Relaxed structures: PbCdTe2

In PbCdTe2, every Te atom was replaced by S or Se. Each began in the structure of PbCdTe2, and the atoms and the lattice relaxed within its symmetry.

PbCdTe2 (P3m1), unstable to distortion according to a learned potential, relaxed in PBE (ABINIT):
{"group": "P3m1", "cell": {"a": 4.699, "c": 8.775}, "sites": [["Cd", "1b", "1/3", "2/3", 0.0029], ["Pb", "1c", "2/3", "1/3", 0.5089], ["Te", "1b", "1/3", "2/3", 0.338], ["Te", "1c", "2/3", "1/3", 0.9002]]}

PbCdS2 (P3m1), unstable to distortion according to a learned potential, relaxed in LDA (GPAW):
{"group": "P3m1", "cell": {"a": 4.094, "c": 7.685}, "sites": [["Cd", "1b", "1/3", "2/3", 0.0029], ["Pb", "1c", "2/3", "1/3", 0.5091], ["S", "1b", "1/3", "2/3", 0.3334], ["S", "1c", "2/3", "1/3", 0.9046]]}
